Relaxed structures: Mg2ZnO3

Biaxial strain was applied to Mg2ZnO3 in the (010) plane. Positive strain is tensile. The atoms and the rest of the lattice relaxed, so that the only stress is the imposed one.

Mg2ZnO3 (Immm), relaxed in PBEsol (VASP):
{"group": "Immm", "cell": {"a": 2.996, "b": 4.229, "c": 8.97}, "sites": [["Mg", "4i", 0, 0, 0.3345], ["O", "2d", 0, 0.5, 0], ["O", "4j", 0, 0.5, 0.3292], ["Zn", "2a", 0, 0, 0]]}

Mg2ZnO3 (Immm), -0.8% biaxial strain in the (010) plane, relaxed in PBEsol (VASP):
{"group": "Immm", "cell": {"a": 2.972, "b": 4.256, "c": 8.898}, "sites": [["Mg", "4i", 0, 0, 0.3346], ["O", "2d", 0, 0.5, 0], ["O", "4j", 0, 0.5, 0.3293], ["Zn", "2a", 0, 0, 0]]}

Mg2ZnO3 (Immm), -1.6% biaxial strain in the (010) plane, relaxed in PBEsol (VASP):
{"group": "Immm", "cell": {"a": 2.948, "b": 4.285, "c": 8.826}, "sites": [["Mg", "4i", 0, 0, 0.3347], ["O", "2d", 0, 0.5, 0], ["O", "4j", 0, 0.5, 0.3293], ["Zn", "2a", 0, 0, 0]]}

Mg2ZnO3 (Immm), -2.4% biaxial strain in the (010) plane, relaxed in PBEsol (VASP):
{"group": "Immm", "cell": {"a": 2.925, "b": 4.316, "c": 8.754}, "sites": [["Mg", "4i", 0, 0, 0.3348], ["O", "2d", 0, 0.5, 0], ["O", "4j", 0, 0.5, 0.3294], ["Zn", "2a", 0, 0, 0]]}

Mg2ZnO3 (Immm), -2.4% biaxial strain in the (010) plane, other dimensions held, relaxed in PBEsol (VASP):
{"group": "Immm", "cell": {"a": 2.925, "b": 4.229, "c": 8.754}, "sites": [["Mg", "4i", 0, 0, 0.3347], ["O", "2d", 0, 0.5, 0], ["O", "4j", 0, 0.5, 0.329], ["Zn", "2a", 0, 0, 0]]}
